Relaxed structures: Ba3SrTa2O9

The amount of Rb in Ba3SrTa2O9 was varied, by putting it in place of one Ba atom (12-fold site) in cells of 45 and 30 atoms. In each cell the atoms and the lattice relaxed.

Rb substituting for Ba (12-fold site) in Ba3SrTa2O9 (P-3m1), 11.1% Rb, spin-polarized, relaxed in r2SCAN:
{"group": "R-3", "cell": {"a": 10.393, "c": 22.314}, "sites": [["Ba", "6c", 0, 0, 0.3336], ["Ba", "18f", 0.0012, 0.3385, 0.8927], ["O", "9e", 0, 0.5, 0], ["O", "18f", 0.0011, 0.5036, 0.3327], ["O", "18f", 0.0078, 0.8222, 0.5647], ["O", "18f", 0.0205, 0.8371, 0.2367], ["O", "18f", 0.0242, 0.8213, 0.892], ["Rb", "3a", 0, 0, 0], ["Sr", "3b", 0, 0, 0.5], ["Sr", "6c", 0, 0, 0.1659], ["Ta", "18f", 0.0001, 0.6686, 0.9453]]}

Rb substituting for Ba (12-fold site) in Ba3SrTa2O9 (P-3m1), 11.1% Rb, spin-polarized, relaxed in PBEsol:
{"group": "R-3", "cell": {"a": 10.329, "c": 22.167}, "sites": [["Ba", "6c", 0, 0, 0.3335], ["Ba", "18f", 0.0005, 0.3396, 0.8926], ["O", "9e", 0, 0.5, 0], ["O", "18f", 0.0003, 0.5034, 0.3327], ["O", "18f", 0.013, 0.8245, 0.5642], ["O", "18f", 0.0272, 0.8427, 0.2373], ["O", "18f", 0.0327, 0.8245, 0.8907], ["Rb", "3a", 0, 0, 0], ["Sr", "3b", 0, 0, 0.5], ["Sr", "6c", 0, 0, 0.1657], ["Ta", "18f", 0.0013, 0.6652, 0.6119]]}

Rb substituting for Ba (12-fold site) in Ba3SrTa2O9 (P-3m1), 11.1% Rb, spin-polarized, relaxed in r2SCAN+rVV10:
{"group": "R-3", "cell": {"a": 10.358, "c": 22.187}, "sites": [["Ba", "6c", 0, 0, 0.3337], ["Ba", "18f", 0.0002, 0.3378, 0.8915], ["O", "9e", 0, 0.5, 0], ["O", "18f", 0.0009, 0.5031, 0.3327], ["O", "18f", 0.009, 0.8227, 0.5644], ["O", "18f", 0.0219, 0.8381, 0.2364], ["O", "18f", 0.0256, 0.8219, 0.8916], ["Rb", "3a", 0, 0, 0], ["Sr", "3b", 0, 0, 0.5], ["Sr", "6c", 0, 0, 0.1657], ["Ta", "18f", 0.0007, 0.6689, 0.9455]]}

Rb substituting for Ba (12-fold site) in Ba3SrTa2O9 (P-3m1), 16.7% Rb, spin-polarized, relaxed in r2SCAN:
{"group": "P-3m1", "cell": {"a": 6.003, "c": 14.917}, "sites": [["Ba", "1b", 0, 0, 0.5], ["Ba", "2d", "1/3", "2/3", 0.1578], ["Ba", "2d", "1/3", "2/3", 0.6629], ["O", "3e", 0, 0.5, 0], ["O", "3f", 0, 0.5, 0.5], ["O", "6i", 0.1794, 0.3588, 0.3486], ["O", "6i", 0.1837, 0.3675, 0.845], ["Rb", "1a", 0, 0, 0], ["Sr", "2c", 0, 0, 0.2483], ["Ta", "2d", "1/3", "2/3", 0.418], ["Ta", "2d", "1/3", "2/3", 0.919]]}

Rb substituting for Ba (12-fold site) in Ba3SrTa2O9 (P-3m1), 16.7% Rb, spin-polarized, relaxed in PBEsol:
{"group": "P-3m1", "cell": {"a": 5.963, "c": 14.886}, "sites": [["Ba", "1b", 0, 0, 0.5], ["Ba", "2d", "1/3", "2/3", 0.1555], ["Ba", "2d", "1/3", "2/3", 0.6623], ["O", "3e", 0, 0.5, 0], ["O", "3f", 0, 0.5, 0.5], ["O", "6i", 0.1779, 0.3558, 0.3491], ["O", "6i", 0.1828, 0.3657, 0.8447], ["Rb", "1a", 0, 0, 0], ["Sr", "2c", 0, 0, 0.2485], ["Ta", "2d", "1/3", "2/3", 0.4182], ["Ta", "2d", "1/3", "2/3", 0.9191]]}

Rb substituting for Ba (12-fold site) in Ba3SrTa2O9 (P-3m1), 16.7% Rb, spin-polarized, relaxed in r2SCAN+rVV10:
{"group": "P-3m1", "cell": {"a": 5.983, "c": 14.828}, "sites": [["Ba", "1b", 0, 0, 0.5], ["Ba", "2d", "1/3", "2/3", 0.1603], ["Ba", "2d", "1/3", "2/3", 0.6646], ["O", "3e", 0, 0.5, 0], ["O", "3f", 0, 0.5, 0.5], ["O", "6i", 0.1793, 0.3587, 0.348], ["O", "6i", 0.1839, 0.3677, 0.8446], ["Rb", "1a", 0, 0, 0], ["Sr", "2c", 0, 0, 0.2481], ["Ta", "2d", "1/3", "2/3", 0.4183], ["Ta", "2d", "1/3", "2/3", 0.9199]]}
